Tetragonal Sr2NiSi2O7 from first principles

The starting structure is that of Eu2MgSi2O7 (P-421m), with Mg replaced by Ni, and Eu replaced by Sr.

VASP relaxed the atoms and the lattice in PBE+U, with PBE PAW potentials (O, Si, Ni_pv, Sr_sv), a 520 eV cutoff, Gaussian smearing of 0.05 eV, U = 6.2 eV on Ni d and 3×3×5 k-points along the computed cell's own vectors. r2SCAN was run once at that geometry, with no U, from the same starting spins. The spins are collinear and spin–orbit coupling is left out, so no moment has an orbital part. An atom's moment is the part within a sphere round it, so the atoms' moments needn't add up to the cell's. In a test, such moments on V to Ni lay typically 0.2 to 0.4 μB from measured ordered moments. In a test, a search of spin orders like the one below ended with antiparallel spins for three in four known antiferromagnets, and with parallel ones for seven in eight ferromagnets.

Computing times, on virtual CPUs of a shared server
Method | k-points | Work | Runs | Total CPU time
PBE+U (VASP) | 3×3×5 | 1 cell of 24 atoms, relaxed | 3 | 48 min
r2SCAN (VASP) | 3×3×5 | 1 cell of 24 atoms, fixed geometry | 1 | 43 min
A total includes any relaxation, mostly from another method's geometry, and further runs for band edges, spin states, other properties or references, whose cells and meshes can differ.

The PBE+U formation energy is against the pure elements, each relaxed by the same method but with no U on Ni. It includes the fitted corrections of Wang et al. (2021) that the Materials Project uses: −0.687 eV for each O and −2.541 eV for each Ni. In a test on known compounds, such values lay typically 0.05 eV per atom from measured enthalpies, and over 0.18 in one case of ten. It doesn't show whether the crystal is stable against other compounds.

The crystal is tetragonal, P-421m (No. 113), with a = 8.096 Å, c = 5.205 Å. These and the sites are of the conventional cell, and the computed one has 24 atoms.

Element | Site | Position | Spin moment in PBE+U (μB) | Spin moment in r2SCAN (μB)
O | 2c | 0, 1/2, 0.1598 | 0.00 | 0.00
O | 8f | 0.1903, 0.0811, 0.8052 | 0.06 | 0.07
O | 4e | 0.3613, 0.1387, 0.2617 | 0.00 | 0.00
Si | 4e | 0.1384, 0.6384, 0.0488 | 0.00 | 0.00
Ni | 2a | 0, 0, 0 | 1.71 | 1.64
Sr | 4e | 0.1662, 0.3338, 0.5076 | 0.00 | 0.00

Property | Method and value
Net spin moment of the 24-atom cell | PBE+U gives 4.00 μB, r2SCAN gives 4.01 μB
Formation energy | PBE+U gives −2.955 eV/atom
Volume | PBE+U gives 14.21 Å³ per atom

In PBE+U the state given has parallel spins, and a gap at the computed k-points. Its spins started with sizes of 3 μB on Ni. The crystal was first relaxed from a start with parallel spins, and one other pattern of signs was then tried at that geometry. The first state is the one given. The other had antiparallel spins that cancel, and lay 85 meV per atom of Ni above it. An order that wasn't tried may lie lower. The relaxation kept the symmetry of the atoms and their starting spins. Any distortions of under 0.02 Å were then averaged out.